Relaxed structures from a DFT study of P on N's site in BN (F-43m)

They can include metastable forms and reference structures, such as a clean host or a free molecule. Learned potentials proposed many of the starting structures, and made any amorphous part.

A periodic cell (B64N63P), relaxed in r2SCAN:
128
Lattice="-7.2194 0 7.2194 0 7.2194 7.2194 -7.2194 7.2194 0" pbc="T T T"
B -3.611 1.806 1.807
B -5.412 3.606 1.807
B -1.822 3.627 1.805
B -0.11 1.913 1.913
B -5.304 7.108 1.914
N -2.712 2.709 2.709
N -4.509 4.506 2.708
N -6.309 6.275 2.745
N -8.161 8.127 2.746
B -5.411 1.805 3.609
B -3.61 3.608 3.609
B -5.416 5.395 3.629
B -1.804 5.414 3.61
B -10.829 7.217 3.61
B -7.222 7.214 3.621
B -9.041 9.021 3.629
B -5.411 9.026 3.623
N -4.507 2.708 4.505
N -6.318 4.511 4.511
N -2.707 4.511 4.51
N -8.124 6.313 4.515
N -4.508 6.313 4.516
N -9.925 8.12 4.51
N -6.316 8.12 4.511
N -8.123 9.929 4.517
B -5.415 3.627 5.395
B -7.22 5.415 5.416
B -3.609 5.413 5.415
B -9.023 7.217 5.417
B -5.412 7.217 5.415
B -1.823 7.219 5.396
B -10.809 9.02 5.397
B -7.219 9.024 5.415
B -3.609 9.023 5.416
B -9.024 10.828 5.415
B -5.413 10.827 5.415
B -7.217 12.614 5.397
N -6.31 2.748 6.275
N -8.122 4.513 6.314
N -4.508 4.516 6.313
N -9.923 6.313 6.314
N -6.316 6.316 6.316
N -2.713 6.312 6.313
N -11.691 8.125 6.275
N -8.12 8.121 6.316
N -4.512 8.12 6.316
N -9.92 9.929 6.312
N -6.317 9.925 6.316
N -8.123 11.723 6.312
B -5.306 1.912 7.11
B -0.108 7.11 7.112
B -7.22 3.62 7.219
B -9.022 5.414 7.218
B -5.411 5.415 7.218
B -10.816 7.216 7.218
B -7.219 7.217 7.219
B -3.611 7.216 7.218
B -9.023 9.024 7.218
B -5.414 9.023 7.219
B -1.815 9.023 7.218
B -10.81 10.845 7.223
B -7.22 10.826 7.22
B -3.609 10.827 7.218
B -9.041 12.614 7.221
B -5.412 12.621 7.217
N -8.163 2.747 8.125
N -9.925 4.51 8.119
N -6.314 4.514 8.121
N -11.69 6.274 8.125
N -8.12 6.315 8.12
N -4.511 6.316 8.122
P -13.535 8.119 8.122
N -9.923 8.12 8.122
N -6.317 8.121 8.119
N -2.71 8.12 8.122
N -8.122 9.924 8.12
N -4.511 9.925 8.119
N -11.693 9.965 8.114
N -9.925 11.73 8.119
N -6.315 11.728 8.122
N -8.161 13.495 8.114
B -5.411 3.62 9.028
B -10.808 5.394 9.023
B -7.22 5.414 9.026
B -9.021 7.215 9.027
B -5.414 7.219 9.024
B -1.814 7.216 9.026
B -10.818 9.025 9.027
B -7.219 9.023 9.024
B -9.023 10.827 9.026
B -10.828 12.632 9.025
B -7.221 12.621 9.027
N -8.123 4.517 9.929
N -9.921 6.313 9.929
N -6.314 6.315 9.924
N -8.121 8.121 9.925
N -4.511 8.119 9.925
N -9.922 9.926 9.927
N -6.317 9.924 9.925
N -11.729 11.735 9.927
N -8.122 11.726 9.927
N -9.93 13.534 9.926
N -11.692 8.115 9.964
N -13.541 9.963 9.963
B -10.811 7.221 10.848
B -7.22 7.215 10.827
B -9.022 9.024 10.829
B -14.435 10.844 10.846
B -10.828 10.829 10.829
B -7.22 10.826 10.829
B -12.633 12.632 10.83
B -9.025 12.632 10.829
N -8.124 6.313 11.724
N -9.925 8.121 11.73
N -6.316 8.12 11.726
N -11.727 9.928 11.734
N -8.122 9.926 11.728
N -13.537 11.729 11.731
N -9.926 11.73 11.729
N -11.729 13.533 11.726
B -5.412 7.216 12.623
B -7.219 9.024 12.624
B -9.025 10.829 12.633
B -10.828 12.631 12.633
N -8.161 8.114 13.493
N -9.928 9.926 13.534
N -11.729 11.727 13.533
N -13.542 13.496 13.495

A periodic cell (B64N63P, charge +2, atomic moments summing to 1.6 μB), relaxed in r2SCAN:
128
Lattice="-7.2194 0 7.2194 0 7.2194 7.2194 -7.2194 7.2194 0" pbc="T T T"
B -1.833 3.638 1.809
B -3.58 5.383 1.809
B -0.147 1.956 1.918
B -5.266 7.066 1.919
N -2.713 2.71 2.71
N -4.507 4.503 2.711
N -6.312 6.279 2.736
N -8.155 8.123 2.735
B -1.827 1.817 3.63
B -3.608 3.609 3.609
B -0.01 3.633 3.63
B -9.024 5.412 3.61
B -5.403 5.387 3.631
B -1.804 5.413 3.608
B -7.218 7.217 3.624
B -3.586 7.205 3.63
B -5.414 9.023 3.624
N -4.51 2.707 4.511
N -6.317 4.509 4.514
N -2.706 4.511 4.513
N -8.121 6.316 4.512
N -4.507 6.312 4.515
N -9.927 8.119 4.514
N -6.316 8.12 4.511
N -8.125 9.929 4.515
B -3.582 1.818 5.389
B -5.401 3.636 5.389
B -1.803 3.608 5.41
B -7.219 5.417 5.417
B -3.61 5.414 5.411
B -0.012 5.386 5.389
B -9.019 7.217 5.417
B -5.414 7.218 5.419
B -1.831 7.204 5.389
B -7.218 9.023 5.419
B -3.613 9.024 5.417
B -5.413 10.823 5.417
N -6.318 2.733 6.293
N -8.122 4.516 6.314
N -4.508 4.515 6.315
N -9.922 6.314 6.314
N -6.316 6.316 6.315
N -2.71 6.312 6.315
N -11.705 8.118 6.295
N -8.12 8.121 6.315
N -4.512 8.12 6.315
N -9.921 9.928 6.315
N -6.317 9.924 6.316
N -8.125 11.726 6.315
B -5.267 1.953 7.072
B -0.146 7.068 7.072
B -7.227 3.636 7.22
B -3.583 3.635 7.202
B -9.021 5.416 7.219
B -5.415 5.423 7.219
B -1.83 5.386 7.202
B -10.802 7.209 7.221
B -7.217 7.22 7.219
B -3.617 7.22 7.22
B -9.014 9.021 7.22
B -5.415 9.021 7.219
B -1.831 9.031 7.221
B -7.217 10.818 7.22
B -3.612 10.824 7.219
B -5.405 12.604 7.221
N -8.167 2.752 8.124
N -9.926 4.511 8.119
N -6.317 4.516 8.121
N -11.684 6.268 8.124
N -8.12 6.317 8.121
N -4.512 6.317 8.121
P -13.535 8.12 8.14
N -9.921 8.119 8.121
N -6.316 8.12 8.12
N -2.711 8.121 8.121
N -8.12 9.924 8.121
N -4.512 9.924 8.121
N -11.701 9.955 8.125
N -9.926 11.729 8.126
N -6.315 11.725 8.122
N -8.15 13.505 8.126
B -5.416 3.635 9.028
B -7.22 5.422 9.025
B -3.614 5.418 9.025
B -9.015 7.216 9.025
B -5.416 7.221 9.023
B -1.829 7.219 9.028
B -10.803 9.021 9.028
B -7.216 9.02 9.022
B -3.617 9.024 9.025
B -9.018 10.822 9.025
B -5.412 10.818 9.026
B -7.217 12.606 9.028
N -8.125 4.518 9.93
N -9.919 6.312 9.93
N -6.316 6.317 9.927
N -8.12 8.12 9.927
N -4.512 8.12 9.927
N -9.921 9.926 9.928
N -6.316 9.924 9.927
N -11.73 11.735 9.928
N -8.121 11.725 9.928
N -9.93 13.534 9.928
N -11.696 8.118 9.954
N -13.539 9.961 9.955
B -5.414 5.418 10.827
B -7.218 7.218 10.821
B -3.613 7.219 10.827
B -9.019 9.022 10.827
B -5.414 9.022 10.821
B -10.828 10.828 10.83
B -7.218 10.823 10.827
N -8.122 6.315 11.731
N -9.924 8.122 11.733
N -6.316 8.12 11.73
N -11.731 9.925 11.731
N -8.12 9.925 11.73
N -13.535 11.732 11.733
N -9.926 11.73 11.73
N -11.731 13.535 11.729
B -5.413 7.216 12.612
B -7.22 9.024 12.612
B -9.025 10.829 12.633
B -10.827 12.631 12.633
N -8.146 8.123 13.514
N -9.93 9.927 13.533
N -11.729 11.725 13.533
N -13.534 13.507 13.513

A periodic cell (B64N63P, charge +4), relaxed in r2SCAN:
128
Lattice="-7.2194 0 7.2194 0 7.2194 7.2194 -7.2194 7.2194 0" pbc="T T T"
B -1.841 3.647 1.815
B -3.576 5.378 1.809
B -0.17 1.986 1.916
B -5.268 7.069 1.911
N -2.71 2.708 2.712
N -4.505 4.501 2.715
N -6.308 6.277 2.742
N -8.129 8.113 2.71
B -1.834 1.837 3.635
B -3.611 3.614 3.607
B -0.027 3.642 3.635
B -9.024 5.413 3.61
B -5.399 5.384 3.631
B -1.81 5.415 3.607
B -7.208 7.21 3.631
B -3.583 7.201 3.63
B -5.407 9.016 3.63
N -4.509 2.707 4.519
N -6.316 4.509 4.52
N -2.705 4.508 4.517
N -8.121 6.317 4.515
N -4.506 6.311 4.519
N -9.926 8.118 4.516
N -6.314 8.119 4.513
N -8.123 9.928 4.514
B -3.577 1.839 5.386
B -5.395 3.648 5.383
B -1.805 3.611 5.411
B -10.828 5.413 5.414
B -7.219 5.419 5.418
B -3.613 5.418 5.408
B -0.03 5.38 5.386
B -9.016 7.217 5.42
B -5.413 7.219 5.422
B -1.842 7.197 5.382
B -7.214 9.018 5.422
B -3.614 9.025 5.418
B -5.413 10.821 5.418
N -6.322 2.73 6.306
N -8.125 4.518 6.318
N -4.507 4.515 6.318
N -9.923 6.316 6.317
N -6.315 6.317 6.319
N -2.711 6.312 6.318
N -11.727 8.111 6.324
N -8.12 8.121 6.318
N -4.512 8.12 6.32
N -9.923 9.929 6.319
N -6.318 9.924 6.317
N -8.124 11.726 6.32
B -5.266 1.99 7.065
B -0.174 7.07 7.065
B -3.578 3.645 7.193
B -7.226 3.654 7.219
B -9.02 5.419 7.218
B -5.416 5.432 7.221
B -1.838 5.383 7.192
B -10.794 7.205 7.232
B -7.216 7.221 7.22
B -3.625 7.221 7.221
B -9.009 9.018 7.223
B -5.416 9.021 7.219
B -1.846 9.029 7.219
B -7.215 10.812 7.223
B -3.613 10.824 7.217
B -5.403 12.597 7.228
N -8.161 2.748 8.122
N -9.922 4.507 8.124
N -6.317 4.52 8.124
N -11.679 6.264 8.133
N -8.12 6.317 8.125
N -4.514 6.318 8.124
P -13.524 8.102 8.149
N -9.921 8.12 8.126
N -6.316 8.121 8.125
N -2.714 8.121 8.124
N -11.711 9.948 8.131
N -8.121 9.924 8.124
N -4.512 9.923 8.126
N -9.926 11.73 8.131
N -6.315 11.724 8.126
N -8.144 13.511 8.13
B -5.413 3.649 9.026
B -7.219 5.431 9.024
B -3.617 5.422 9.026
B -9.011 7.216 9.025
B -5.419 7.224 9.022
B -1.841 7.217 9.023
B -10.797 9.017 9.032
B -7.216 9.02 9.022
B -3.625 9.023 9.025
B -9.017 10.82 9.027
B -5.412 10.814 9.025
B -7.213 12.598 9.032
N -8.124 4.516 9.931
N -9.917 6.31 9.935
N -6.317 6.318 9.931
N -8.12 8.121 9.931
N -4.514 8.121 9.932
N -13.532 9.942 9.935
N -9.922 9.926 9.931
N -6.316 9.924 9.932
N -11.732 11.737 9.931
N -8.121 11.726 9.932
N -9.931 13.537 9.931
N -11.693 8.115 9.96
B -5.416 5.421 10.827
B -7.22 7.221 10.817
B -3.618 7.22 10.827
B -9.019 9.023 10.827
B -5.416 9.023 10.818
B -10.828 10.829 10.829
B -7.218 10.822 10.828
N -8.123 6.314 11.736
N -9.923 8.123 11.74
N -6.317 8.12 11.734
N -11.732 9.925 11.734
N -8.122 9.926 11.734
N -13.536 11.73 11.736
N -9.928 11.732 11.732
N -11.734 13.538 11.735
B -5.42 7.219 12.61
B -7.222 9.025 12.603
B -9.028 10.832 12.631
N -8.145 8.125 13.523
N -9.931 9.928 13.538
N -11.731 11.726 13.537
N -13.532 13.521 13.535

A periodic cell (B64N63P, charge +1, atomic moments summing to 0.8 μB), relaxed in r2SCAN:
128
Lattice="-7.2194 0 7.2194 0 7.2194 7.2194 -7.2194 7.2194 0" pbc="T T T"
B -3.609 3.608 0
B -1.819 0.006 1.812
B -3.612 1.807 1.806
B -5.41 3.604 1.806
B -1.825 3.629 1.806
B -3.588 5.392 1.806
B -0.117 1.925 1.92
B -5.296 7.096 1.92
N -2.713 2.709 2.712
N -4.508 4.504 2.711
N -8.16 8.127 2.75
N -6.309 6.274 2.751
B -1.823 1.807 3.631
B -3.608 3.609 3.606
B -0.002 3.629 3.631
B -9.024 5.413 3.611
B -5.41 5.393 3.631
B -1.805 5.412 3.606
B -7.219 7.216 3.629
B -3.589 7.214 3.63
B -5.413 9.024 3.629
N -4.509 2.708 4.505
N -6.316 4.508 4.513
N -2.706 4.51 4.514
N -8.123 6.314 4.516
N -4.506 6.311 4.52
N -9.929 8.12 4.512
N -6.316 8.121 4.518
N -8.126 9.93 4.52
B -3.587 1.808 5.387
B -9.025 3.61 5.414
B -5.41 3.631 5.387
B -1.804 3.608 5.411
B -10.826 5.411 5.414
B -7.219 5.414 5.417
B -3.609 5.413 5.411
B -0.003 5.39 5.387
B -9.022 7.218 5.417
B -5.412 7.216 5.42
B -1.826 7.213 5.387
B -7.221 9.024 5.42
B -3.61 9.023 5.417
B -5.413 10.826 5.417
N -6.314 2.739 6.278
N -8.122 4.514 6.314
N -4.509 4.513 6.315
N -9.923 6.315 6.314
N -6.316 6.315 6.317
N -2.709 6.314 6.316
N -11.7 8.122 6.279
N -8.122 8.119 6.318
N -4.511 8.121 6.317
N -9.924 9.928 6.315
N -6.316 9.925 6.316
N -8.122 11.727 6.315
B -5.3 1.92 7.061
B -0.113 7.101 7.061
B -7.226 3.626 7.221
B -3.593 3.625 7.204
B -9.024 5.413 7.22
B -5.414 5.417 7.22
B -1.82 5.396 7.202
B -10.811 7.211 7.221
B -7.218 7.218 7.221
B -3.613 7.219 7.22
B -9.02 9.023 7.22
B -5.414 9.023 7.221
B -1.82 9.03 7.221
B -7.218 10.822 7.22
B -5.407 12.615 7.221
N -8.162 2.748 8.128
N -9.926 4.51 8.122
N -6.317 4.513 8.121
N -11.69 6.273 8.128
N -8.122 6.315 8.12
N -4.511 6.315 8.121
N -9.924 8.119 8.121
N -6.316 8.12 8.121
N -2.708 8.122 8.121
N -11.716 9.94 8.126
N -8.122 9.925 8.121
N -4.51 9.925 8.12
N -9.925 11.731 8.124
N -6.315 11.728 8.121
N -8.136 13.519 8.126
P -13.535 8.12 8.151
B -5.42 3.625 9.032
B -7.222 5.417 9.025
B -3.612 5.416 9.026
B -9.02 7.214 9.026
B -5.415 7.219 9.023
B -10.813 9.015 9.032
B -7.217 9.022 9.023
B -9.021 10.824 9.026
B -7.211 12.616 9.032
N -8.125 4.517 9.93
N -9.92 6.311 9.931
N -6.316 6.315 9.924
N -8.121 8.121 9.924
N -4.511 8.121 9.924
N -9.924 9.926 9.926
N -6.316 9.925 9.924
N -11.73 11.733 9.926
N -8.122 11.727 9.926
N -9.928 13.534 9.925
N -11.691 8.114 9.969
N -13.542 9.967 9.97
B -5.414 5.415 10.827
B -7.22 7.217 10.82
B -3.61 7.218 10.826
B -9.022 9.022 10.827
B -5.412 9.024 10.821
B -10.828 10.828 10.831
B -7.218 10.826 10.827
N -8.123 6.313 11.724
N -9.923 8.12 11.732
N -6.316 8.12 11.724
N -11.729 9.927 11.735
N -8.123 9.927 11.725
N -13.536 11.733 11.732
N -9.925 11.73 11.729
N -11.728 13.533 11.725
B -5.411 7.214 12.607
B -7.222 9.027 12.608
N -8.152 8.118 13.498
N -9.928 9.926 13.534
N -11.73 11.727 13.533
N -13.538 13.502 13.497

A periodic cell (B64N63P, charge +3, atomic moments summing to 2.4 μB), relaxed in r2SCAN:
128
Lattice="-7.2194 0 7.2194 0 7.2194 7.2194 -7.2194 7.2194 0" pbc="T T T"
B -1.833 3.639 1.815
B -3.58 5.382 1.816
B -0.152 1.966 1.958
B -5.26 7.055 1.958
N -2.708 2.708 2.709
N -4.51 4.507 2.71
N -6.322 6.287 2.732
N -8.143 8.116 2.729
B -1.834 1.824 3.636
B -3.608 3.608 3.607
B -0.016 3.638 3.635
B -5.396 5.384 3.635
B -7.219 7.217 3.635
B -3.579 7.197 3.635
B -5.413 9.024 3.636
N -4.508 2.709 4.507
N -6.319 4.512 4.51
N -2.706 4.511 4.51
N -8.122 6.315 4.514
N -4.509 6.313 4.513
N -9.925 8.117 4.511
N -6.316 8.12 4.515
N -8.123 9.927 4.513
B -3.585 1.822 5.387
B -9.024 3.609 5.413
B -5.399 3.638 5.386
B -1.806 3.608 5.411
B -7.218 5.419 5.418
B -3.607 5.414 5.411
B -0.014 5.383 5.386
B -9.019 7.217 5.418
B -5.414 7.219 5.422
B -1.828 7.2 5.387
B -7.218 9.022 5.422
B -3.613 9.023 5.418
B -5.414 10.822 5.418
N -6.315 2.739 6.288
N -8.122 4.515 6.316
N -4.507 4.517 6.312
N -9.924 6.315 6.317
N -6.315 6.317 6.316
N -2.71 6.313 6.312
N -11.705 8.118 6.293
N -8.121 8.121 6.317
N -4.511 8.12 6.317
N -9.922 9.928 6.313
N -6.317 9.924 6.317
N -8.126 11.724 6.311
B -5.266 1.962 7.078
B -0.147 7.059 7.078
B -7.219 3.638 7.217
B -3.581 3.639 7.2
B -9.02 5.418 7.219
B -5.413 5.425 7.218
B -1.832 5.382 7.201
B -10.803 7.217 7.219
B -7.216 7.22 7.219
B -3.618 7.218 7.218
B -9.013 9.022 7.218
B -5.415 9.02 7.219
B -1.829 9.024 7.218
B -7.219 10.816 7.218
B -3.612 10.823 7.219
B -5.413 12.602 7.218
N -8.145 2.734 8.122
N -9.926 4.511 8.122
N -6.315 4.516 8.121
N -11.707 6.287 8.122
N -8.12 6.317 8.122
N -4.511 6.317 8.121
P -13.535 8.12 8.12
N -9.923 8.12 8.121
N -6.316 8.12 8.122
N -2.709 8.12 8.121
N -8.121 9.924 8.121
N -4.512 9.924 8.123
N -11.696 9.961 8.122
N -9.926 11.73 8.125
N -6.318 11.724 8.121
N -8.155 13.499 8.122
B -5.409 3.641 9.025
B -7.218 5.425 9.023
B -3.613 5.418 9.024
B -9.012 7.22 9.023
B -5.416 7.22 9.021
B -1.833 7.214 9.024
B -10.799 9.026 9.024
B -7.216 9.02 9.021
B -3.62 9.021 9.023
B -9.019 10.822 9.024
B -5.414 10.815 9.023
B -7.223 12.6 9.025
N -8.122 4.514 9.929
N -9.924 6.313 9.929
N -6.316 6.317 9.927
N -11.709 8.124 9.949
N -8.121 8.12 9.927
N -4.512 8.121 9.927
N -9.922 9.925 9.928
N -6.316 9.924 9.926
N -11.729 11.736 9.929
N -8.123 11.724 9.929
N -9.929 13.535 9.928
N -13.53 9.953 9.951
B -9.023 5.413 10.826
B -5.414 5.418 10.825
B -7.218 7.219 10.819
B -3.615 7.217 10.825
B -9.017 9.024 10.825
B -5.415 9.022 10.818
B -10.827 10.829 10.83
B -7.218 10.823 10.825
B -9.025 12.631 10.83
N -8.124 6.311 11.727
N -9.926 8.123 11.73
N -6.316 8.12 11.73
N -11.729 9.926 11.734
N -8.121 9.926 11.73
N -13.532 11.728 11.73
N -9.926 11.73 11.732
N -11.73 13.535 11.73
B -5.414 7.216 12.608
B -7.218 9.025 12.608
B -10.828 12.631 12.633
N -8.146 8.122 13.512
N -9.928 9.926 13.536
N -11.729 11.725 13.536
N -13.536 13.502 13.507

A periodic cell (B140N139P), relaxed in r2SCAN:
280
Lattice="0 -10.829 -7.2194 10.829 7.2194 0 7.2194 0 10.829" pbc="T T T"
P 0.903 -9.927 -6.316
N 2.754 -8.076 -6.323
N 9.88 -4.557 -6.322
B 3.625 -9.021 -5.41
B 1.81 -7.205 -5.411
B 5.419 -7.217 -5.413
B 7.215 -5.417 -5.413
B 9.009 -3.612 -5.411
B 10.711 -1.686 -5.296
N 2.753 -9.933 -4.465
N 0.897 -8.075 -4.466
N 4.519 -8.119 -4.507
N 2.712 -6.31 -4.509
N 6.317 -6.317 -4.509
N 4.515 -4.51 -4.511
N 8.115 -4.514 -4.508
N 6.316 -2.706 -4.511
N 9.88 -2.7 -4.466
B 1.808 -9.02 -3.594
B 3.612 -7.218 -3.608
B 7.22 -7.22 -3.607
B 1.807 -5.411 -3.606
B 5.415 -5.414 -3.608
B 9.022 -5.415 -3.607
B 3.612 -3.61 -3.61
B 7.214 -3.609 -3.605
B 10.825 -3.612 -3.595
B 5.415 -1.805 -3.609
B 8.997 -1.803 -3.583
B 10.828 0.027 -3.582
N 2.71 -8.117 -2.7
N 6.32 -8.121 -2.705
N 4.513 -6.317 -2.706
N 8.122 -6.317 -2.706
N 2.71 -4.512 -2.707
N 6.315 -4.512 -2.706
N 9.923 -4.513 -2.701
N 4.514 -2.708 -2.707
N 8.106 -2.705 -2.692
N 11.73 -2.706 -2.704
N 6.315 -0.902 -2.705
N 9.919 -0.894 -2.695
N 8.118 0.904 -2.705
N 11.731 0.918 -2.691
B 3.613 -9.023 -1.801
B 5.415 -7.218 -1.805
B 3.611 -5.415 -1.804
B 7.219 -5.414 -1.806
B 10.828 -5.417 -1.801
B 1.807 -3.614 -1.807
B 5.414 -3.611 -1.803
B 9.02 -3.607 -1.801
B 12.634 -3.611 -1.804
B 3.612 -1.808 -1.805
B 7.212 -1.805 -1.797
B 10.826 -1.8 -1.801
B 5.418 -0.002 -1.806
B 9.02 0.004 -1.798
B 12.634 0.005 -1.799
B 7.218 1.804 -1.804
B 10.827 1.812 -1.797
N 4.513 -8.119 -0.902
N 8.123 -8.122 -0.903
N 2.708 -6.315 -0.9
N 6.317 -6.316 -0.905
N 9.927 -6.315 -0.904
N 4.514 -4.515 -0.902
N 8.121 -4.509 -0.904
N 11.731 -4.511 -0.903
N 2.711 -2.715 -0.904
N 6.315 -2.709 -0.899
N 9.925 -2.705 -0.901
N 13.533 -2.706 -0.905
N 0.897 -0.949 -0.947
N 4.518 -0.907 -0.904
N 8.118 -0.901 -0.897
N 11.73 -0.899 -0.901
N 6.317 0.901 -0.901
N 9.924 0.906 -0.897
N 8.118 2.704 -0.902
N 11.731 2.71 -0.898
N 9.92 4.501 -0.907
B 5.413 -9.023 -0.004
B 3.61 -7.217 0.001
B 7.22 -7.216 -0.006
B 5.416 -5.416 0
B 9.025 -5.407 -0.007
B 12.634 -5.414 -0.002
B 3.614 -3.616 0.001
B 7.22 -3.609 0.001
B 10.829 -3.607 -0.001
B 14.432 -3.61 -0.007
B 1.809 -1.821 -0.002
B 5.419 -1.81 0.003
B 9.023 -1.803 0.002
B 12.632 -1.803 -0.001
B 3.624 -0.005 -0.002
B 7.218 0 0.003
B 10.827 0.002 0.002
B 5.416 1.805 -0.001
B 9.021 1.805 0.003
B 12.634 1.806 0.002
B 7.212 3.603 0
B 10.826 3.608 0.001
B 8.997 5.388 -0.001
N 6.315 -8.118 0.896
N 4.512 -6.316 0.902
N 8.124 -6.302 0.887
N 11.733 -6.315 0.899
N 2.708 -4.513 0.904
N 6.321 -4.515 0.901
N 9.928 -4.507 0.899
N 13.533 -4.512 0.898
N 4.527 -2.724 0.905
N 8.123 -2.707 0.903
N 11.732 -2.705 0.901
N 15.326 -2.707 0.886
N 2.753 -0.949 0.91
N 6.318 -0.904 0.905
N 9.926 -0.901 0.904
N 13.534 -0.9 0.9
N 4.515 0.901 0.904
N 8.12 0.902 0.905
N 11.73 0.904 0.904
N 6.314 2.704 0.904
N 9.924 2.706 0.905
N 8.106 4.497 0.903
N 11.731 4.509 0.905
B 7.217 -9.021 1.79
B 5.414 -7.217 1.803
B 9.027 -7.193 1.778
B 3.61 -5.415 1.805
B 7.222 -5.411 1.8
B 10.834 -5.408 1.8
B 5.423 -3.617 1.806
B 9.026 -3.608 1.804
B 12.634 -3.607 1.802
B 16.218 -3.611 1.778
B 3.636 -1.833 1.808
B 7.221 -1.806 1.807
B 10.829 -1.804 1.804
B 14.434 -1.803 1.799
B 5.418 -0.004 1.81
B 9.024 0 1.806
B 12.632 0.002 1.804
B 7.218 1.803 1.808
B 10.827 1.804 1.806
B 9.019 3.604 1.808
B 12.636 3.606 1.809
B 10.825 5.4 1.81
B 1.923 -0.118 1.924
N 6.272 -9.932 2.661
N 8.129 -8.077 2.661
N 6.316 -6.311 2.703
N 9.935 -6.305 2.7
N 4.514 -4.514 2.708
N 8.125 -4.512 2.706
N 11.735 -4.507 2.704
N 15.33 -4.517 2.7
N 6.322 -2.711 2.709
N 9.928 -2.706 2.707
N 13.536 -2.705 2.705
N 4.525 -0.91 2.716
N 8.123 -0.903 2.709
N 11.731 -0.901 2.706
N 15.335 -0.898 2.703
N 6.319 0.901 2.711
N 9.926 0.901 2.709
N 13.534 0.904 2.706
N 8.12 2.704 2.711
N 11.73 2.706 2.709
N 9.922 4.505 2.712
N 13.542 4.5 2.714
N 11.737 6.271 2.753
B 9.143 -8.907 3.492
B 7.218 -7.205 3.605
B 10.857 -7.193 3.608
B 5.413 -5.411 3.609
B 9.029 -5.411 3.606
B 12.642 -5.407 3.608
B 7.223 -3.611 3.61
B 10.832 -3.608 3.608
B 14.437 -3.609 3.606
B 5.422 -1.81 3.614
B 9.026 -1.806 3.61
B 12.634 -1.804 3.608
B 16.229 -1.8 3.605
B 3.637 -0.002 3.638
B 7.221 -0.002 3.612
B 10.829 0 3.61
B 14.434 0.005 3.608
B 5.421 1.805 3.615
B 9.024 1.803 3.612
B 12.633 1.805 3.61
B 10.827 3.604 3.615
B 14.441 3.605 3.613
B 12.634 5.388 3.637
N 8.124 -6.314 4.511
N 11.748 -6.301 4.512
N 6.318 -4.513 4.511
N 9.93 -4.511 4.511
N 13.54 -4.508 4.512
N 4.515 -2.711 4.514
N 8.125 -2.709 4.512
N 11.733 -2.706 4.51
N 15.338 -2.705 4.512
N 6.322 -0.906 4.516
N 9.928 -0.904 4.512
N 13.535 -0.901 4.51
N 17.101 -0.857 4.517
N 4.528 0.902 4.529
N 8.123 0.9 4.514
N 11.731 0.902 4.512
N 15.327 0.917 4.511
N 9.925 2.704 4.514
N 13.534 2.707 4.514
N 11.73 4.498 4.527
N 13.542 6.31 4.523
B 7.219 -5.414 5.415
B 10.835 -5.409 5.415
B 5.415 -3.612 5.414
B 9.027 -3.611 5.413
B 12.636 -3.608 5.414
B 7.222 -1.808 5.415
B 10.831 -1.806 5.412
B 14.436 -1.801 5.416
B 5.423 -0.002 5.422
B 9.026 -0.002 5.415
B 12.634 0 5.413
B 16.218 0.027 5.415
B 7.222 1.804 5.416
B 10.83 1.803 5.415
B 14.433 1.81 5.414
B 9.025 3.61 5.415
B 12.633 3.604 5.421
B 14.441 5.41 5.419
N 8.124 -4.516 6.314
N 6.318 -2.712 6.314
N 9.93 -2.71 6.314
N 8.125 -0.906 6.316
N 11.733 -0.904 6.314
N 15.33 -0.896 6.323
N 6.322 0.902 6.32
N 9.928 0.9 6.316
N 13.537 0.904 6.314
N 17.14 0.913 6.323
N 11.733 2.704 6.317
N 15.339 2.709 6.317
N 13.537 4.51 6.319
N 15.342 6.314 6.317
B 7.22 -3.618 7.213
B 9.027 -1.811 7.214
B 7.22 -0.004 7.218
B 10.834 -0.002 7.214
B 14.434 0.003 7.222
B 9.028 1.806 7.216
B 12.64 1.804 7.214
B 16.24 1.809 7.222
B 10.832 3.612 7.215
B 14.439 3.609 7.22
B 16.242 5.41 7.215
N 8.123 -2.724 8.107
N 6.312 -0.91 8.111
N 9.931 -0.907 8.115
N 8.124 0.901 8.119
N 11.746 0.901 8.108
N 9.934 2.713 8.111
N 13.539 2.707 8.12
N 17.144 2.707 8.123
N 15.34 4.51 8.12
B 7.219 -1.833 8.998
B 9.029 -0.005 9.01
B 10.856 1.805 8.998
B 12.639 3.612 9.02
B 16.239 3.605 9.023
B 14.434 5.413 9.02
N 9.973 0.907 9.882
N 11.743 2.713 9.92
N 13.536 4.513 9.924
B 17.931 7.101 10.711
